Computed properties of LaScGaN3 (P3m1)

LaScGaN3 was modelled from YScInN3 (P3m1; itself made from ScN by substitution) by replacing In by Ga, then replacing Y by La.

The geometry is from PBE (VASP, 520 eV cutoff) under symmetry constraints. Single-point runs followed with r2SCAN (VASP). Values from the machine-learned potential PET-OMat-S follow a separate relaxation.

Computing times, on virtual CPUs of a shared server
Method | k-points | One run
PBE (VASP) | 13×13×5 | 1.7 min on 2 CPUs
r2SCAN (VASP) | 13×13×5 | 6.2 min on 2 CPUs
PET-OMat-S | n/a | under 1 s on 1 CPU
One run is the wall time to compute the 6-atom cell from scratch, at fixed geometry with those k-points, plus any analysis of its bands, orbitals and charges, which differs between methods.

A machine-learned potential finds that this structure, once disturbed, distorts and gains at least 120 meV per atom.

Trigonal, P3m1 (No. 156), with a = 3.360 Å, c = 8.036 Å
N 1b (1/3, 2/3, 0.809), 1a (0, 0, 0.499), 1c (2/3, 1/3, 0.208)
Sc 1c (2/3, 1/3, 0.640)
La 1a (0, 0, 0.002)
Ga 1b (1/3, 2/3, 0.341)

La has 6 N at 2.48 to 2.55 Å; Sc has 6 N at 2.25 to 2.37 Å; Ga has 6 N at 2.22 to 2.32 Å.

Method | Band gap (eV) | Formation energy (eV/atom) | Volume per atom (Å³)
PBE | 0.73 | −0.894 | 13.10
PET-OMat-S | n/a | −0.955 | 13.06
r2SCAN | 1.04 | n/a | n/a

In PBE the gap is indirect; the valence edge is mainly N p; the conduction edge is mainly La d and Sc d.

At 0 K, PET-OMat-S finds it unstable against strain.